Tetragonal Cu2ZnSnSe2S2 from first principles

Cu2ZnSnSe2S2 was modelled from Cu2ZnSnS4 (I-42m) by making a 2 + 2 superlattice of S and Se (001) planes.

Our DFT code relaxed the cell in r2SCAN, with our DFT code's soft PAW datasets, plane waves to 500 eV, Gaussian smearing of 0.02 eV. That geometry also served for the hybrid HSE06 (our DFT code).

Computing times, on virtual CPUs of a shared AMD EPYC server
Method | k-points | One run
r2SCAN (our DFT code) | 5×5×3 | 2.5 min on 1 CPU
TM (VASP) | 5×5×3 | not given
HSE06 (our DFT code) | 3×3×2 | 2.5 min on 2 CPUs
One run is the wall time to compute the 16-atom cell from scratch, at fixed geometry with those k-points, plus any analysis of its bands, orbitals and charges, which differs between methods.

The formation energy's elemental references include the S8 molecule. For the thermal conductivity, force constants were fitted to randomly displaced supercells, with k-meshes of their own, for the phonons' Boltzmann equation with three-phonon, four-phonon and isotope scattering. The crystal is perfect, ordered and at its 0 K volume, and conduction and scattering by electrons are left out. With r2SCAN or PBEsol, half of about 90 measured crystals came within a fifth and nine in ten within a factor of 2, not counting the softest and most anharmonic, for which no value is given. Where a gap was too narrow for Born charges, long-range dipole forces are left out, which in tests changed a value by up to about 10%. A random alloy can conduct several times less than an ordered one, and tens of times less if its masses differ widely. A learned potential lacks long-range dipole forces, and is typically 10 to 25% from DFT.

data_Cu2ZnSnSe2S2
_symmetry_space_group_name_H-M 'P-421m'
_symmetry_Int_Tables_number 113
_cell_length_a 5.548
_cell_length_b 5.548
_cell_length_c 11.128
_cell_angle_alpha 90
_cell_angle_beta 90
_cell_angle_gamma 90
loop_
_atom_site_label
_atom_site_fract_x
_atom_site_fract_y
_atom_site_fract_z
Se1 0.2626 0.2374 0.6231
S1 0.2458 0.2542 0.1099
Cu1 0 0 0.5
Cu2 0 0 0
Zn1 0 0.5 0.2318
Sn1 0.5 0 0.2401

At 0 K, r2SCAN finds no imaginary vibration at the zone centre.

Band gap (eV): r2SCAN gives 0.09, HSE06 gives 0.83
Formation energy (eV/atom): r2SCAN gives −0.522
Volume per atom (Å³): r2SCAN gives 21.41
Mean lattice thermal conductivity at 300 K (W/(m K)): r2SCAN gives 7.27

The r2SCAN gap is so narrow that the bands may be crossed or inverted.